Crystal record: Ta4Fe3Ni9 (P-6m2)

The starting structure is that of Ta4Rh3Pd9 (P-6m2), with Rh replaced by Fe, and Pd replaced by Ni.

Method
VASP relaxed the atoms and the lattice in PBE, with PBE PAW potentials (Fe_pv, Ni_pv, Ta_pv), a 520 eV cutoff, Gaussian smearing of 0.1 eV and 6×6×3 k-points along the computed cell's own vectors. The spins are collinear and spin–orbit coupling is left out, so no moment has an orbital part. An atom's moment is the part within a sphere round it, so the atoms' moments needn't add up to the cell's. In a test, such moments on V to Ni lay typically 0.2 to 0.4 μB from measured ordered moments.

Computing times, on virtual CPUs of a shared Intel Xeon server
Method | k-points | Work | Runs | Total CPU time
PBE (VASP) | 6×6×3 | 1 cell of 16 atoms, relaxed | 3 | 92 min
A total includes any relaxation, mostly from another method's geometry, and further runs for band edges, spin states, other properties or references, whose cells and meshes can differ.

The PBE formation energy is against the pure elements, each relaxed by the same method, and has no fitted corrections. In a test on known compounds, such values lay typically 0.05 eV per atom from measured enthalpies, and over 0.18 in one case of ten. It doesn't show whether the crystal is stable against other compounds.

Results
Property | Method and value
Net spin moment of the 16-atom cell | PBE gives 1.38 μB
Formation energy | PBE gives −0.270 eV/atom
Volume | PBE gives 12.28 Å³ per atom

In PBE the state given has parallel spins, and no gap or one of under 0.1 eV. Its spins started with sizes of 3 μB on Fe and 1.5 μB on Ni. The crystal was first relaxed from a start with parallel spins, and one other pattern of signs was then tried at that geometry. That ended with much the same moments as the first. An order that wasn't tried may lie lower. The relaxation kept the symmetry of the atoms and their starting spins. Any distortions of under 0.02 Å were then averaged out.

Structure
The crystal is hexagonal (P-6m2). Its 16-atom cell in POSCAR format:
Ta4Fe3Ni9
1.0
5.1914 0 0
-2.5957 4.4959 0
0 0 8.4197
Fe Ni Ta
3 9 4
Direct
0.8419 0.1581 0.5
0.8419 0.6839 0.5
0.3161 0.1581 0.5
0.4937 0.5063 0
0.4937 0.9874 0
0.0126 0.5063 0
0.6673 0.8336 0.7539
0.1664 0.8336 0.7539
0.1664 0.3327 0.7539
0.6673 0.8336 0.2461
0.1664 0.8336 0.2461
0.1664 0.3327 0.2461
0.3333 0.6667 0.5
0 0 0
0.6667 0.3333 0.733
0.6667 0.3333 0.267

Spin moments in μB, in the same order of atoms:
PBE: 0.59 0.59 0.59 0.01 0.01 0.01 0.02 0.02 0.02 0.02 0.02 0.02 −0.13 −0.04 −0.10 −0.10